Relaxed structures: Ge2SnSiO8

In Ge2SnSiO8, a fraction x of the Si atoms was replaced by Hf. Every composition used one cell of 24 atoms with 2 of these sites, and the atoms and the lattice relaxed.

Ge2SnSiO8 (P1), relaxed in PBEsol:
24
Lattice="0.0125 -5.0051 0.0105 -7.3449 -0.0123 0.0137 0.0197 0.0213 -10.223" pbc="T T T"
O -6.614 -2.547 -9.645
Ge -2.879 -4.516 -9.357
O -2.672 -2.775 -9.275
O -1.294 -0.124 -8.959
Sn -0.929 -2.046 -8.776
O -4.213 -0.065 -8.359
O -0.622 -2.369 -6.89
Ge -4.374 -0.402 -6.64
O -4.593 -2.132 -6.397
O -5.919 -4.774 -6.114
Sn -6.347 -2.865 -5.938
O -2.9 -4.869 -5.808
Ge -2.666 -4.726 -4.068
O -6.91 -2.64 -4.1
O -2.25 -3.069 -3.707
O -1.306 -0.655 -3.542
O -4.25 -0.108 -3.398
Si -0.916 -2.223 -3.314
O -0.499 -2.435 -1.743
Ge -4.698 -0.342 -1.715
O -5.132 -2.025 -1.561
O -6.105 -4.429 -1.266
Si -6.427 -2.847 -1.015
O -3.241 -4.973 -0.799
